Monoclinic ZrTi3S2O6 from first principles

This crystal was derived from ZrTi3O8 (Cmmm; itself made from TiO2 by substitution) by replacing 25% of the O by S in an ordered pattern.

Method
PBE: plane-wave DFT (Quantum ESPRESSO), gave the structure
r2SCAN0: hybrid DFT (VASP), at the PBE geometry
PBE+U: local-orbital DFT (SIESTA; U = 2.5 eV on Ti 3d), relaxed for itself

Computing times, on virtual CPUs of a shared server
Method | k-points | One run
PBE (Quantum ESPRESSO) | 6×6×5 | 2.8 min on 8 CPUs
PBE+U (SIESTA) | 6×6×5 | not given
r2SCAN+rVV10 (VASP) | 6×6×5 | not given
r2SCAN0 (VASP) | 3×3×3 | not given
One run is the wall time to compute the 12-atom cell from scratch, at fixed geometry with those k-points, plus any analysis of its bands, orbitals and charges, which differs between methods.

A machine-learned potential finds that this structure, once disturbed, distorts and gains at least 136 meV per atom. The r2SCAN0 k-mesh misses a band edge, which was reached by a step of 0.38 eV along the PBE bands. The formation energy's elemental references include the S8 molecule.

Structure
The crystal is monoclinic (C2/m). Its primitive cell in fractional coordinates:
a, b, c = 5.076, 5.076, 6.191 Å; α, β, γ = 89.79°, 89.79°, 80.91°
O 0.3195 0.6805 0
O 0.1886 0.1886 0.7419
O 0.6805 0.3195 0
O 0.3121 0.6879 0.5
O 0.8114 0.8114 0.2581
O 0.6879 0.3121 0.5
S 0.7726 0.7726 0.7355
S 0.2274 0.2274 0.2645
Ti 0.4372 0.4372 0.7471
Ti 0.5628 0.5628 0.2529
Ti 0 0 0.5
Zr 0 0 0

Zr has 4 O at 2.10 to 2.16 and 2 S at 2.41 Å.

Properties
Property | Method and value
Band gap (eV) | PBE gives 0.20, r2SCAN0 gives 1.98, PBE+U gives 0.38
Formation energy (eV/atom) | PBE gives −2.457
Volume per atom (Å³) | PBE gives 13.13, PBE+U gives 13.37

The PBE gap is so narrow that the bands may be crossed or inverted.

Stability
At 0 K, the machine-learned potential MACE-MPA-0+D3(BJ) finds it unstable, with imaginary vibration at the zone centre (down to 86i cm⁻¹).